Relaxed structures: Pt5Al

Films of Pt5Al with (100) faces were cut to different thicknesses. Each has the bulk's composition, and bare surfaces. The in-plane lattice was held at the bulk's, and all atoms relaxed.

The (100) surface of Pt5Al (C2/m), 5.7 Å film, relaxed in r2SCAN:
6
Lattice="2.8175 0 0 0 5.5515 0 0 0 16.7708" pbc="T T F"
Pt 0 0.039 6.627
Pt 0 2.954 6.627
Pt 1.409 1.497 8.385
Al 1.409 4.272 8.385
Pt 0 0.039 10.144
Pt 0 2.954 10.144

The (100) surface of Pt5Al (C2/m), 5.7 Å film, relaxed in PBEsol:
6
Lattice="2.8 0 0 0 5.5227 0 0 0 16.7708" pbc="T T F"
Pt 0 0.045 6.623
Pt 0 2.932 6.623
Pt 1.4 1.489 8.385
Al 1.4 4.25 8.385
Pt 0 0.045 10.148
Pt 0 2.933 10.148

The (100) surface of Pt5Al (C2/m), 17.2 Å film, relaxed in r2SCAN:
18
Lattice="2.8175 0 0 0 5.5515 0 0 0 28.2343" pbc="T T F"
Pt 0 0.01 6.637
Pt 0 2.934 6.599
Pt 1.409 1.492 8.368
Al 1.409 4.256 8.379
Pt 0 0.109 10.238
Pt 0 2.935 10.187
Pt 1.409 4.33 12.215
Pt 1.409 1.49 12.33
Al 0 0.217 14.117
Pt 0 2.993 14.117
Pt 1.409 4.496 15.904
Pt 1.409 1.657 16.02
Pt 0 0.326 17.997
Pt 0 3.051 18.047
Al 1.409 1.73 19.855
Pt 1.409 4.494 19.866
Pt 0 0.425 21.597
Pt 0 3.052 21.635

The (100) surface of Pt5Al (C2/m), 17.2 Å film, relaxed in PBEsol:
18
Lattice="2.8 0 0 0 5.5227 0 0 0 28.2343" pbc="T T F"
Pt 0 2.932 6.619
Pt 0 0.034 6.65
Pt 1.4 1.499 8.388
Al 1.4 4.25 8.398
Pt 0 2.926 10.212
Pt 0 0.122 10.256
Pt 1.4 4.317 12.221
Pt 1.4 1.5 12.319
Al 0 0.216 14.117
Pt 0 2.978 14.117
Pt 1.4 4.455 15.915
Pt 1.4 1.639 16.013
Pt 0 0.31 17.978
Pt 0 3.029 18.022
Al 1.4 1.705 19.836
Pt 1.4 4.457 19.846
Pt 0 0.398 21.584
Pt 0 3.023 21.616

The (100) surface of Pt5Al (C2/m), 22.9 Å film, relaxed in r2SCAN:
24
Lattice="2.8175 0 0 0 5.5515 0 0 0 33.966" pbc="T T F"
Pt 0 2.921 6.594
Pt 0 5.55 6.638
Pt 1.409 1.485 8.367
Al 1.409 4.246 8.374
Pt 0 0.103 10.235
Pt 0 2.931 10.184
Pt 1.409 4.327 12.213
Pt 1.409 1.486 12.324
Al 0 0.204 14.114
Pt 0 2.984 14.11
Pt 1.409 4.467 15.904
Pt 1.409 1.634 16
Pt 0 0.297 17.966
Pt 0 3.016 18.062
Al 1.409 1.728 19.852
Pt 1.409 4.499 19.856
Pt 0 0.445 21.642
Pt 0 3.156 21.753
Pt 1.409 1.828 23.731
Pt 1.409 4.552 23.782
Pt 0 0.447 25.599
Al 0 3.237 25.592
Pt 1.409 1.933 27.328
Pt 1.409 4.562 27.372

The (100) surface of Pt5Al (C2/m), 22.9 Å film, relaxed in PBEsol:
24
Lattice="2.8 0 0 0 5.5227 0 0 0 33.966" pbc="T T F"
Pt 0 2.914 6.619
Pt 0 0.018 6.657
Pt 1.4 1.486 8.393
Al 1.4 4.234 8.4
Pt 0 2.915 10.215
Pt 0 0.11 10.259
Pt 1.4 4.308 12.224
Pt 1.4 1.49 12.323
Al 0 0.205 14.122
Pt 0 2.97 14.119
Pt 1.4 4.436 15.92
Pt 1.4 1.626 16.007
Pt 0 0.295 17.959
Pt 0 3.008 18.046
Al 1.4 1.717 19.844
Pt 1.4 4.474 19.847
Pt 0 0.432 21.643
Pt 0 3.136 21.742
Pt 1.4 1.811 23.707
Pt 1.4 4.529 23.751
Pt 0 0.435 25.573
Al 0 3.21 25.566
Pt 1.4 1.904 27.309
Pt 1.4 4.53 27.347
